Relaxed structures: C9H5N

Hydrostatic pressure was applied to C9H5N. The atoms and the lattice relaxed at each pressure.

C9H5N (P-1), relaxed in r2SCAN+D4:
{"group": "P-1", "cell": {"a": 3.779, "b": 8.817, "c": 10.195, "alpha": 103.85, "beta": 93.15, "gamma": 92.52}, "sites": [["C", "2i", 0.0304, 0.7623, 0.7523], ["C", "2i", 0.075, 0.2357, 0.1371], ["C", "2i", 0.142, 0.7569, 0.6278], ["C", "2i", 0.2405, 0.7507, 0.5151], ["C", "2i", 0.3375, 0.8737, 0.3277], ["C", "2i", 0.3521, 0.7438, 0.3843], ["C", "2i", 0.42, 0.3952, 0.8224], ["C", "2i", 0.4472, 0.8596, 0.1983], ["C", "2i", 0.4782, 0.6062, 0.3061], ["H", "2i", 0.1833, 0.2419, 0.0423], ["H", "2i", 0.2403, 0.9823, 0.3835], ["H", "2i", 0.3233, 0.5008, 0.8848], ["H", "2i", 0.4383, 0.9586, 0.1525], ["H", "2i", 0.4943, 0.5029, 0.3452], ["N", "2i", 0.4336, 0.2716, 0.8767]]}

C9H5N (P-1), relaxed in HSE06+D3(BJ):
{"group": "P-1", "cell": {"a": 3.838, "b": 8.79, "c": 10.205, "alpha": 103.17, "beta": 92.29, "gamma": 92.07}, "sites": [["C", "2i", 0.0228, 0.7597, 0.7523], ["C", "2i", 0.0833, 0.2386, 0.1375], ["C", "2i", 0.1367, 0.7548, 0.6273], ["C", "2i", 0.2365, 0.7496, 0.5154], ["C", "2i", 0.339, 0.8753, 0.3291], ["C", "2i", 0.352, 0.7445, 0.3848], ["C", "2i", 0.4124, 0.391, 0.8201], ["C", "2i", 0.4533, 0.8635, 0.2007], ["C", "2i", 0.4808, 0.6081, 0.3074], ["H", "2i", 0.1897, 0.2431, 0.0416], ["H", "2i", 0.2398, 0.9835, 0.3845], ["H", "2i", 0.3122, 0.4958, 0.8819], ["H", "2i", 0.4458, 0.9637, 0.1555], ["H", "2i", 0.4958, 0.5038, 0.3459], ["N", "2i", 0.4244, 0.2664, 0.8734]]}

C9H5N (P-1), at 1 GPa, relaxed in r2SCAN+D4:
{"group": "P-1", "cell": {"a": 3.644, "b": 8.581, "c": 10.087, "alpha": 105.15, "beta": 94.17, "gamma": 93.75}, "sites": [["C", "2i", 0.0341, 0.7707, 0.7673], ["C", "2i", 0.0708, 0.2238, 0.1203], ["C", "2i", 0.1412, 0.7605, 0.6404], ["C", "2i", 0.2352, 0.7497, 0.5254], ["C", "2i", 0.3186, 0.873, 0.3359], ["C", "2i", 0.3403, 0.7406, 0.3922], ["C", "2i", 0.421, 0.857, 0.204], ["C", "2i", 0.4407, 0.4044, 0.8194], ["C", "2i", 0.4655, 0.5989, 0.3116], ["H", "2i", 0.1856, 0.232, 0.0262], ["H", "2i", 0.2205, 0.9847, 0.3934], ["H", "2i", 0.3453, 0.5132, 0.8841], ["H", "2i", 0.4064, 0.9576, 0.1579], ["H", "2i", 0.4871, 0.4939, 0.3509], ["N", "2i", 0.4608, 0.2783, 0.8733]]}

C9H5N (P-1), at 1 GPa, relaxed in HSE06+D3(BJ):
{"group": "P-1", "cell": {"a": 3.675, "b": 8.549, "c": 10.086, "alpha": 104.8, "beta": 93.66, "gamma": 93.5}, "sites": [["C", "2i", 0.0299, 0.7694, 0.7676], ["C", "2i", 0.077, 0.2257, 0.1208], ["C", "2i", 0.1389, 0.7594, 0.6401], ["C", "2i", 0.2336, 0.7492, 0.5258], ["C", "2i", 0.3176, 0.8733, 0.3363], ["C", "2i", 0.3403, 0.7407, 0.3923], ["C", "2i", 0.4218, 0.8583, 0.2049], ["C", "2i", 0.4361, 0.4024, 0.818], ["C", "2i", 0.4679, 0.5997, 0.3125], ["H", "2i", 0.1908, 0.2331, 0.026], ["H", "2i", 0.2179, 0.9848, 0.3935], ["H", "2i", 0.3384, 0.511, 0.8822], ["H", "2i", 0.4059, 0.9595, 0.1589], ["H", "2i", 0.4902, 0.4941, 0.3516], ["N", "2i", 0.4571, 0.2761, 0.8716]]}

C9H5N (P-1), at 2 GPa, relaxed in r2SCAN+D4:
{"group": "P-1", "cell": {"a": 3.558, "b": 8.434, "c": 10.02, "alpha": 105.81, "beta": 94.69, "gamma": 94.4}, "sites": [["C", "2i", 0.0366, 0.7761, 0.7755], ["C", "2i", 0.068, 0.2158, 0.1109], ["C", "2i", 0.1404, 0.7627, 0.647], ["C", "2i", 0.2315, 0.7488, 0.5304], ["C", "2i", 0.3091, 0.8728, 0.3399], ["C", "2i", 0.3334, 0.7385, 0.3959], ["C", "2i", 0.4083, 0.8558, 0.2067], ["C", "2i", 0.4521, 0.4103, 0.8186], ["C", "2i", 0.4577, 0.5939, 0.3138], ["H", "2i", 0.1867, 0.2252, 0.0171], ["H", "2i", 0.211, 0.9865, 0.3986], ["H", "2i", 0.3574, 0.5211, 0.8848], ["H", "2i", 0.3919, 0.9577, 0.1607], ["H", "2i", 0.4819, 0.4877, 0.3531], ["N", "2i", 0.4748, 0.2822, 0.8721]]}

C9H5N (P-1), at 2 GPa, relaxed in HSE06+D3(BJ):
{"group": "P-1", "cell": {"a": 3.579, "b": 8.397, "c": 10.015, "alpha": 105.58, "beta": 94.34, "gamma": 94.18}, "sites": [["C", "2i", 0.0335, 0.7751, 0.7756], ["C", "2i", 0.0732, 0.218, 0.1117], ["C", "2i", 0.1391, 0.7617, 0.6465], ["C", "2i", 0.2308, 0.7483, 0.5306], ["C", "2i", 0.3084, 0.8732, 0.3402], ["C", "2i", 0.334, 0.7385, 0.3957], ["C", "2i", 0.4091, 0.8572, 0.2074], ["C", "2i", 0.4476, 0.4086, 0.8178], ["C", "2i", 0.4606, 0.5946, 0.3142], ["H", "2i", 0.1909, 0.2265, 0.0173], ["H", "2i", 0.2087, 0.9868, 0.3987], ["H", "2i", 0.3512, 0.5194, 0.8837], ["H", "2i", 0.3911, 0.9598, 0.1616], ["H", "2i", 0.4855, 0.4876, 0.3532], ["N", "2i", 0.4711, 0.2801, 0.8707]]}

C9H5N (P-1), at 3 GPa, relaxed in rVV10:
{"group": "P-1", "cell": {"a": 3.511, "b": 8.313, "c": 9.974, "alpha": 105.55, "beta": 95.8, "gamma": 94.57}, "sites": [["C", "2i", 0.0387, 0.7816, 0.7811], ["C", "2i", 0.0645, 0.2072, 0.1038], ["C", "2i", 0.1375, 0.7647, 0.651], ["C", "2i", 0.2252, 0.7474, 0.5326], ["C", "2i", 0.3065, 0.873, 0.3399], ["C", "2i", 0.3258, 0.7359, 0.3971], ["C", "2i", 0.4061, 0.8551, 0.2059], ["C", "2i", 0.4457, 0.5876, 0.3152], ["C", "2i", 0.4636, 0.418, 0.8184], ["H", "2i", 0.1865, 0.2189, 0.0104], ["H", "2i", 0.2109, 0.9895, 0.3983], ["H", "2i", 0.373, 0.5317, 0.8848], ["H", "2i", 0.3934, 0.9589, 0.1588], ["H", "2i", 0.4667, 0.4795, 0.3558], ["N", "2i", 0.4814, 0.2869, 0.8731]]}

C9H5N (P-1), at 3 GPa, relaxed in r2SCAN+D4:
{"group": "P-1", "cell": {"a": 3.494, "b": 8.326, "c": 9.937, "alpha": 105.71, "beta": 95.51, "gamma": 94.42}, "sites": [["C", "2i", 0.0365, 0.78, 0.7805], ["C", "2i", 0.0678, 0.2103, 0.1051], ["C", "2i", 0.1375, 0.7645, 0.6508], ["C", "2i", 0.226, 0.7483, 0.533], ["C", "2i", 0.3069, 0.873, 0.3412], ["C", "2i", 0.3275, 0.7368, 0.3976], ["C", "2i", 0.4069, 0.855, 0.2073], ["C", "2i", 0.4478, 0.5895, 0.3154], ["C", "2i", 0.4616, 0.4156, 0.8179], ["H", "2i", 0.1886, 0.2211, 0.0114], ["H", "2i", 0.2113, 0.9887, 0.3998], ["H", "2i", 0.3697, 0.5284, 0.8843], ["H", "2i", 0.3944, 0.9582, 0.1606], ["H", "2i", 0.4692, 0.4821, 0.3555], ["N", "2i", 0.4801, 0.2856, 0.8717]]}
